Magnetic moments of LiFeCrF6 (C2/c)

The starting structure is that of LiCdVF6 (P-31c), with V replaced by Cr, and Cd replaced by Fe.

VASP relaxed the atoms and the lattice in PBE+U, with PBE PAW potentials (Li_sv, F, Cr_pv, Fe_pv), a 520 eV cutoff, Gaussian smearing of 0.05 eV, U = 3.7 eV on Cr d, U = 5.3 eV on Fe d and 5×5×3 k-points along the computed cell's own vectors. r2SCAN was run once at that geometry, with no U, from the same starting spins. Its potential for Cr has the 3p shell in the core. The spins are collinear and spin–orbit coupling is left out, so no moment has an orbital part. An atom's moment is the part within a sphere round it, so the atoms' moments needn't add up to the cell's. In a test, such moments on V to Ni lay typically 0.2 to 0.4 μB from measured ordered moments. In a test, a search of spin orders like the one below ended with antiparallel spins for three in four known antiferromagnets, and with parallel ones for seven in eight ferromagnets.

Computing times, on virtual CPUs of a shared Intel Xeon server
Method | k-points | Work | Runs | Total CPU time
PBE+U (VASP) | 5×5×3 | 1 cell of 18 atoms, relaxed | 24 | 26 h
r2SCAN (VASP) | 5×5×3 | 1 cell of 18 atoms, fixed geometry | 1 | 3.2 h
A total includes any relaxation, mostly from another method's geometry, and further runs for band edges, spin states, other properties or references, whose cells and meshes can differ.

The relaxed crystal lies within 0.1 Å of the higher symmetry P-31c. In a test of crystals so near a higher symmetry, about one in twenty had stopped over 1 meV per atom short of its minimum. The PBE+U formation energy is against the pure elements, each relaxed by the same method but with no U on Cr or Fe. It includes the fitted corrections of Wang et al. (2021) that the Materials Project uses: −0.462 eV for each F, −1.999 eV for each Cr and −2.256 eV for each Fe. In a test on known compounds, such values lay typically 0.05 eV per atom from measured enthalpies, and over 0.18 in one case of ten. It doesn't show whether the crystal is stable against other compounds.

The crystal is monoclinic (C2/c). Its 18-atom cell in JSON:
{"lattice_angstrom": [[5.115, 0.0, 0.0052], [-2.5575, 4.3663, -0.0026], [0.0093, 0.0, 9.2366]], "species": ["Li", "Li", "F", "F", "F", "F", "F", "F", "F", "F", "F", "F", "F", "F", "Cr", "Cr", "Fe", "Fe"], "fractional": [[0.3324, 0.6645, 0.7491], [0.6654, 0.3305, 0.2491], [0.6606, 0.0107, 0.6319], [0.3371, 0.9843, 0.3662], [0.9874, 0.6568, 0.6311], [0.6696, 0.6568, 0.867], [0.0103, 0.3382, 0.367], [0.3282, 0.3382, 0.1311], [0.3487, 0.335, 0.6341], [0.9866, 0.335, 0.864], [0.649, 0.66, 0.364], [0.0112, 0.66, 0.1341], [0.3504, 0.0107, 0.8662], [0.6474, 0.9843, 0.1319], [0.6666, 0.3329, 0.7491], [0.3312, 0.6621, 0.2491], [0.9989, 0.9975, 0.4991], [0.9989, 0.9975, 0.9991]]}

Spin moments in μB, in the same order of atoms:
PBE+U: 0.00 0.00 0.01 0.01 0.02 0.02 0.02 0.02 0.01 0.01 0.01 0.01 0.01 0.01 −2.90 −2.90 3.80 3.80
r2SCAN: 0.00 0.00 0.02 0.02 0.02 0.02 0.02 0.02 0.02 0.02 0.02 0.02 0.02 0.02 −2.88 −2.88 3.75 3.75

Property | Method and value
Net spin moment of the 18-atom cell | PBE+U gives 2.00 μB, r2SCAN gives 2.00 μB
Formation energy | PBE+U gives −2.947 eV/atom
Volume | PBE+U gives 11.46 Å³ per atom

In PBE+U the state given has antiparallel spins that don't cancel, and a gap at the computed k-points. Its spins started with sizes of 4 μB on Cr and 5 μB on Fe. The crystal was first relaxed from a start with parallel spins, and two other patterns of signs were then tried at that geometry. The lower lay 40 meV per atom of Cr or Fe below the first state, so it was relaxed in its turn and was taken further. The first had parallel spins, with a net moment of 14.00 μB for this cell. An order that wasn't tried may lie lower. While the symmetry was kept, the lowest of these states had partly filled d levels and no gap. So it was relaxed again with no symmetry, which lets the d orbitals fill otherwise. That lowered it by 118 meV per atom, and gave the structure and values here. The orders weren't compared again. Any distortions of under 0.02 Å were then averaged out. The crystal started in the space group P-31c and ended in C2/c. That change may belong to this one state at 0 K, and need not be seen in a sample.